Ru2Cu3Co3 (P-6m2)

Ru2Cu3Co3 was modelled from Ir2Cu3Al3 (P-6m2; itself made from IrAl3 by substitution) by replacing Ir by Pt, then replacing Pt by Ni, then replacing Al by Co, then replacing Ni by Ru.

The geometry is from PBE (Quantum ESPRESSO, 45 Ry cutoff) under symmetry constraints. Single-point runs followed with rev-vdW-DF2 (VASP). Values from the machine-learned potential PET-OMat-S follow a separate relaxation.

Computing times, on virtual CPUs of a shared server
Method | k-points | One run
PBE (Quantum ESPRESSO) | 10×10×5 | 5 min on 8 CPUs
rev-vdW-DF2 (VASP) | 10×10×5 | not given
PET-OMat-S | n/a | under 1 s on 1 CPU
One run is the wall time to compute the 8-atom cell from scratch, at fixed geometry with those k-points, plus any analysis of its bands, orbitals and charges, which differs between methods.

A machine-learned potential finds that this structure, once disturbed, distorts and gains at least 293 meV per atom. The density of states is a broadened average over interpolated bands, and can be 20% or more from the value at the Fermi level itself. The spins were started parallel, and another order may lie lower.

Property | PBE | PET-OMat-S | rev-vdW-DF2
Formation energy (eV/atom) | 0.505 | 0.517 | n/a
Spin moment per atom (μB) | 0.98 | n/a | 0.93
Volume per atom (Å³) | 13.54 | 13.44 | n/a
Bulk modulus (GPa) | n/a | 150 | n/a
Density of states at E_F (states/eV per atom) | 0.93 | n/a | 1.15

It has no band gap in PBE, and the states at the Fermi level are mainly Co d and Ru d.

At 0 K, PET-OMat-S finds it unstable, with imaginary vibration at the zone centre (down to 51i cm⁻¹). In PBE it is unstable against its elements.

The crystal is hexagonal (P-6m2). Its primitive cell in POSCAR format:
Ru2Cu3Co3
1.0
4.1129 0 0
-2.0565 3.5619 0
0 0 7.3959
Co Cu Ru
3 3 2
Direct
0.6667 0.3333 0.5
0.3333 0.6667 0.8387
0.3333 0.6667 0.1613
0.6667 0.3333 0
0 0 0.3354
0 0 0.6646
0 0 0
0.3333 0.6667 0.5